Crystal record: Hf2ZrTiN4 (R-3m)

The starting structure is that of HfN (Fm-3m), with 1/4 of the Hf replaced by Ti and 1/4 of the Hf replaced by Zr in one ordered arrangement.

How was it computed?
The geometry is from r2SCAN (our DFT code, 500 eV cutoff) under symmetry constraints. Values from PBEsol (our DFT code) and the machine-learned potential PET-MAD-S 1.6 follow a separate relaxation.

Computing times, on virtual CPUs of a shared Intel Xeon server
Method | k-points | One run
r2SCAN (our DFT code) | 14×14×14 | 3.1 min on 2 CPUs
r2SCAN (VASP) | 14×14×14 | not given
PBEsol (our DFT code) | 14×14×14 | 1.8 min on 2 CPUs
r2SCAN+rVV10 (our DFT code) | 14×14×14 | 1.9 min on 2 CPUs
HSE06 (our DFT code) | 13×13×13 | 90 s on 16 CPUs
PET-MAD-S 1.6 | n/a | under 1 s on 1 CPU
PBEsol+DMFT (w2dynamics) | 12×12×12 | not given
One run is the wall time to compute the 8-atom cell from scratch, at fixed geometry with those k-points, plus any analysis of its bands, orbitals and charges, which differs between methods. DMFT's k-points and times are for primitive cells, which can have fewer atoms, and one run covers its bands and all the iterations of its loop.

The density of states is a broadened average over interpolated bands, and can be 20% or more from the value at the Fermi level itself.

Where are the atoms?
Trigonal, R-3m (No. 166, hexagonal axes), with a = 3.169 Å, c = 30.990 Å
N 6c (0, 0, 0.3725), 6c (0, 0, 0.1214)
Ti 3a (0, 0, 0)
Zr 3b (0, 0, 1/2)
Hf 6c (0, 0, 0.2531)

What does the calculation predict?
Property | r2SCAN | PBEsol | PET-MAD-S 1.6
Formation energy (eV/atom) | −1.900 | −1.885 | −1.940
Volume per atom (Å³) | 11.23 | 11.01 | 11.26
Bulk modulus (GPa) | n/a | 276 | 223
Density of states at E_F (states/eV per atom) | 0.33 | 0.33 | n/a
Shear modulus (GPa) | n/a | 176 | 136
Debye temperature from elasticity (K) | n/a | 610 | 539
Highest phonon at Γ (cm⁻¹) | n/a | 549 | 547

It has no band gap in r2SCAN, and the states at the Fermi level are mainly Ti d, Hf d and Zr d. It has none in HSE06 either. Dynamical mean-field theory (PBEsol+DMFT in w2dynamics; U = 4.6 eV and J = 0.57 eV on Ti d; a static U of 6 eV on N p) describes the paramagnet at 600 K. Such results depend on U and J, and some true Mott insulators stay metals. The paramagnet is a Fermi liquid. It has a mass enhancement of 1.1 and no large unscreened d moment.

What is known of its stability?
At 0 K, PBEsol finds no imaginary vibration at the zone centre.